Relaxed structures: Y5Pd4In

In Y5Pd4In, one Y atom in 20 (14-fold site) was replaced by Ca, Sr or La. All runs used one cell of 40 atoms, in which the atoms and the lattice relaxed.

Y5Pd4In (P4/mmm), relaxed in r2SCAN:
{"group": "P4/mmm", "cell": {"a": 3.521, "c": 18.123}, "sites": [["In", "1d", 0.5, 0.5, 0.5], ["Pd", "2h", 0.5, 0.5, 0.0957], ["Pd", "2h", 0.5, 0.5, 0.2895], ["Y", "1a", 0, 0, 0], ["Y", "2g", 0, 0, 0.1923], ["Y", "2g", 0, 0, 0.3831]]}

Y5Pd4In (P4/mmm), relaxed in PBEsol:
{"group": "P4/mmm", "cell": {"a": 3.483, "c": 17.939}, "sites": [["In", "1d", 0.5, 0.5, 0.5], ["Pd", "2h", 0.5, 0.5, 0.096], ["Pd", "2h", 0.5, 0.5, 0.29], ["Y", "1a", 0, 0, 0], ["Y", "2g", 0, 0, 0.1926], ["Y", "2g", 0, 0, 0.3835]]}

Y5Pd4In (P4/mmm), relaxed in HSE06:
{"group": "P4/mmm", "cell": {"a": 3.535, "c": 18.1}, "sites": [["In", "1d", 0.5, 0.5, 0.5], ["Pd", "2h", 0.5, 0.5, 0.096], ["Pd", "2h", 0.5, 0.5, 0.2911], ["Y", "1a", 0, 0, 0], ["Y", "2g", 0, 0, 0.1928], ["Y", "2g", 0, 0, 0.3837]]}

Ca substituting for Y (14-fold site) in Y5Pd4In (P4/mmm), 1 in 20, relaxed in r2SCAN:
{"group": "I4mm", "cell": {"a": 7.032, "c": 36.363}, "sites": [["Ca", "2a", 0, 0, 0.0954], ["In", "8c", 0.2406, 0.2406, 0.25], ["Pd", "8c", 0.238, 0.238, 0.6464], ["Pd", "8c", 0.2418, 0.2418, 0.5465], ["Pd", "8c", 0.2464, 0.2464, 0.8553], ["Pd", "8c", 0.2472, 0.2472, 0.9519], ["Y", "2a", 0, 0, 0.001], ["Y", "2a", 0, 0, 0.1882], ["Y", "2a", 0, 0, 0.3105], ["Y", "2a", 0, 0, 0.4041], ["Y", "2a", 0, 0, 0.4992], ["Y", "2a", 0, 0, 0.5965], ["Y", "2a", 0, 0, 0.6947], ["Y", "2a", 0, 0, 0.8064], ["Y", "2a", 0, 0, 0.9034], ["Y", "4b", 0, 0.5, 0.0963], ["Y", "4b", 0, 0.5, 0.192], ["Y", "4b", 0, 0.5, 0.3084], ["Y", "4b", 0, 0.5, 0.4037], ["Y", "4b", 0, 0.5, 0.4999]]}

Ca substituting for Y (14-fold site) in Y5Pd4In (P4/mmm), 1 in 20, relaxed in PBEsol:
{"group": "I4mm", "cell": {"a": 6.953, "c": 36.012}, "sites": [["Ca", "2a", 0, 0, 0.0957], ["In", "8c", 0.2417, 0.2417, 0.25], ["Pd", "8c", 0.2383, 0.2383, 0.6465], ["Pd", "8c", 0.2409, 0.2409, 0.5465], ["Pd", "8c", 0.246, 0.246, 0.9518], ["Pd", "8c", 0.2475, 0.2475, 0.8552], ["Y", "2a", 0, 0, 0.0012], ["Y", "2a", 0, 0, 0.1886], ["Y", "2a", 0, 0, 0.31], ["Y", "2a", 0, 0, 0.4039], ["Y", "2a", 0, 0, 0.4988], ["Y", "2a", 0, 0, 0.5965], ["Y", "2a", 0, 0, 0.6947], ["Y", "2a", 0, 0, 0.8066], ["Y", "2a", 0, 0, 0.9033], ["Y", "4b", 0, 0.5, 0.0963], ["Y", "4b", 0, 0.5, 0.192], ["Y", "4b", 0, 0.5, 0.3083], ["Y", "4b", 0, 0.5, 0.4036], ["Y", "4b", 0, 0.5, 0.4999]]}

Ca substituting for Y (14-fold site) in Y5Pd4In (P4/mmm), 1 in 20, relaxed in HSE06:
{"group": "I4mm", "cell": {"a": 7.06, "c": 36.342}, "sites": [["Ca", "2a", 0, 0, 0.0955], ["In", "8c", 0.2413, 0.2413, 0.2501], ["Pd", "8c", 0.2378, 0.2378, 0.6473], ["Pd", "8c", 0.2409, 0.2409, 0.5463], ["Pd", "8c", 0.2469, 0.2469, 0.9517], ["Pd", "8c", 0.2469, 0.2469, 0.8547], ["Y", "2a", 0, 0, 0.0006], ["Y", "2a", 0, 0, 0.1889], ["Y", "2a", 0, 0, 0.3102], ["Y", "2a", 0, 0, 0.404], ["Y", "2a", 0, 0, 0.4992], ["Y", "2a", 0, 0, 0.5967], ["Y", "2a", 0, 0, 0.6949], ["Y", "2a", 0, 0, 0.8064], ["Y", "2a", 0, 0, 0.9031], ["Y", "4b", 0, 0.5, 0.0964], ["Y", "4b", 0, 0.5, 0.1924], ["Y", "4b", 0, 0.5, 0.3083], ["Y", "4b", 0, 0.5, 0.4035], ["Y", "4b", 0, 0.5, 0.4997]]}

Sr substituting for Y (14-fold site) in Y5Pd4In (P4/mmm), 1 in 20, relaxed in r2SCAN:
{"group": "I4mm", "cell": {"a": 7.051, "c": 36.421}, "sites": [["In", "8c", 0.2405, 0.2405, 0.2504], ["Pd", "8c", 0.2339, 0.2339, 0.6479], ["Pd", "8c", 0.2359, 0.2359, 0.5451], ["Pd", "8c", 0.2456, 0.2456, 0.9513], ["Pd", "8c", 0.2473, 0.2473, 0.8552], ["Sr", "2a", 0, 0, 0.0954], ["Y", "2a", 0, 0, 0.1894], ["Y", "2a", 0, 0, 0.3106], ["Y", "2a", 0, 0, 0.4037], ["Y", "2a", 0, 0, 0.4981], ["Y", "2a", 0, 0, 0.5967], ["Y", "2a", 0, 0, 0.6959], ["Y", "2a", 0, 0, 0.8066], ["Y", "2a", 0, 0, 0.9028], ["Y", "2a", 0, 0, 0.9998], ["Y", "4b", 0, 0.5, 0.0964], ["Y", "4b", 0, 0.5, 0.1926], ["Y", "4b", 0, 0.5, 0.3086], ["Y", "4b", 0, 0.5, 0.4035], ["Y", "4b", 0, 0.5, 0.4994]]}

Sr substituting for Y (14-fold site) in Y5Pd4In (P4/mmm), 1 in 20, relaxed in PBEsol:
{"group": "I4mm", "cell": {"a": 6.971, "c": 36.067}, "sites": [["In", "8c", 0.241, 0.241, 0.2504], ["Pd", "8c", 0.2338, 0.2338, 0.6479], ["Pd", "8c", 0.2351, 0.2351, 0.5452], ["Pd", "8c", 0.2441, 0.2441, 0.9513], ["Pd", "8c", 0.2482, 0.2482, 0.8552], ["Sr", "2a", 0, 0, 0.0956], ["Y", "2a", 0, 0, 0.0003], ["Y", "2a", 0, 0, 0.1894], ["Y", "2a", 0, 0, 0.3103], ["Y", "2a", 0, 0, 0.4036], ["Y", "2a", 0, 0, 0.4976], ["Y", "2a", 0, 0, 0.5967], ["Y", "2a", 0, 0, 0.696], ["Y", "2a", 0, 0, 0.8067], ["Y", "2a", 0, 0, 0.9027], ["Y", "4b", 0, 0.5, 0.0964], ["Y", "4b", 0, 0.5, 0.1927], ["Y", "4b", 0, 0.5, 0.3086], ["Y", "4b", 0, 0.5, 0.4035], ["Y", "4b", 0, 0.5, 0.4994]]}

Sr substituting for Y (14-fold site) in Y5Pd4In (P4/mmm), 1 in 20, relaxed in HSE06:
{"group": "I4mm", "cell": {"a": 7.073, "c": 36.436}, "sites": [["In", "8c", 0.2414, 0.2414, 0.2504], ["Pd", "8c", 0.2343, 0.2343, 0.6488], ["Pd", "8c", 0.2355, 0.2355, 0.545], ["Pd", "8c", 0.2456, 0.2456, 0.9511], ["Pd", "8c", 0.2479, 0.2479, 0.8547], ["Sr", "2a", 0, 0, 0.0954], ["Y", "2a", 0, 0, 0.19], ["Y", "2a", 0, 0, 0.3102], ["Y", "2a", 0, 0, 0.4036], ["Y", "2a", 0, 0, 0.4983], ["Y", "2a", 0, 0, 0.597], ["Y", "2a", 0, 0, 0.6959], ["Y", "2a", 0, 0, 0.8066], ["Y", "2a", 0, 0, 0.9025], ["Y", "2a", 0, 0, 0.9994], ["Y", "4b", 0, 0.5, 0.0966], ["Y", "4b", 0, 0.5, 0.193], ["Y", "4b", 0, 0.5, 0.3085], ["Y", "4b", 0, 0.5, 0.4033], ["Y", "4b", 0, 0.5, 0.4993]]}

La substituting for Y (14-fold site) in Y5Pd4In (P4/mmm), 1 in 20, relaxed in r2SCAN:
{"group": "I4mm", "cell": {"a": 7.054, "c": 36.371}, "sites": [["In", "8c", 0.2484, 0.2484, 0.2505], ["La", "2a", 0, 0, 0.0963], ["Pd", "8c", 0.2425, 0.2425, 0.6465], ["Pd", "8c", 0.2442, 0.2442, 0.5463], ["Pd", "8c", 0.2483, 0.2483, 0.9515], ["Pd", "8c", 0.2496, 0.2496, 0.3551], ["Y", "2a", 0, 0, 0.1924], ["Y", "2a", 0, 0, 0.3091], ["Y", "2a", 0, 0, 0.4039], ["Y", "2a", 0, 0, 0.4993], ["Y", "2a", 0, 0, 0.5961], ["Y", "2a", 0, 0, 0.6929], ["Y", "2a", 0, 0, 0.8082], ["Y", "2a", 0, 0, 0.9031], ["Y", "2a", 0, 0, 0.9988], ["Y", "4b", 0, 0.5, 0.0963], ["Y", "4b", 0, 0.5, 0.1924], ["Y", "4b", 0, 0.5, 0.3087], ["Y", "4b", 0, 0.5, 0.4035], ["Y", "4b", 0, 0.5, 0.4993]]}

La substituting for Y (14-fold site) in Y5Pd4In (P4/mmm), 1 in 20, relaxed in PBEsol:
{"group": "I4mm", "cell": {"a": 6.967, "c": 36.069}, "sites": [["In", "8c", 0.2488, 0.2488, 0.2505], ["La", "2a", 0, 0, 0.0965], ["Pd", "8c", 0.2429, 0.2429, 0.6462], ["Pd", "8c", 0.2439, 0.2439, 0.5464], ["Pd", "8c", 0.2477, 0.2477, 0.9515], ["Pd", "8c", 0.2491, 0.2491, 0.3553], ["Y", "2a", 0, 0, 0.1924], ["Y", "2a", 0, 0, 0.3089], ["Y", "2a", 0, 0, 0.4038], ["Y", "2a", 0, 0, 0.4992], ["Y", "2a", 0, 0, 0.5961], ["Y", "2a", 0, 0, 0.6929], ["Y", "2a", 0, 0, 0.8083], ["Y", "2a", 0, 0, 0.9031], ["Y", "2a", 0, 0, 0.9991], ["Y", "4b", 0, 0.5, 0.0963], ["Y", "4b", 0, 0.5, 0.1925], ["Y", "4b", 0, 0.5, 0.3086], ["Y", "4b", 0, 0.5, 0.4035], ["Y", "4b", 0, 0.5, 0.4993]]}

La substituting for Y (14-fold site) in Y5Pd4In (P4/mmm), 1 in 20, relaxed in HSE06:
{"group": "I4mm", "cell": {"a": 7.079, "c": 36.344}, "sites": [["In", "8c", 0.2488, 0.2488, 0.2505], ["La", "2a", 0, 0, 0.0965], ["Pd", "8c", 0.2431, 0.2431, 0.6472], ["Pd", "8c", 0.2444, 0.2444, 0.5464], ["Pd", "8c", 0.2486, 0.2486, 0.9514], ["Pd", "8c", 0.2497, 0.2497, 0.3544], ["Y", "2a", 0, 0, 0.1928], ["Y", "2a", 0, 0, 0.3088], ["Y", "2a", 0, 0, 0.4037], ["Y", "2a", 0, 0, 0.4994], ["Y", "2a", 0, 0, 0.5964], ["Y", "2a", 0, 0, 0.693], ["Y", "2a", 0, 0, 0.808], ["Y", "2a", 0, 0, 0.9029], ["Y", "2a", 0, 0, 0.9986], ["Y", "4b", 0, 0.5, 0.0965], ["Y", "4b", 0, 0.5, 0.1927], ["Y", "4b", 0, 0.5, 0.3084], ["Y", "4b", 0, 0.5, 0.4033], ["Y", "4b", 0, 0.5, 0.4992]]}
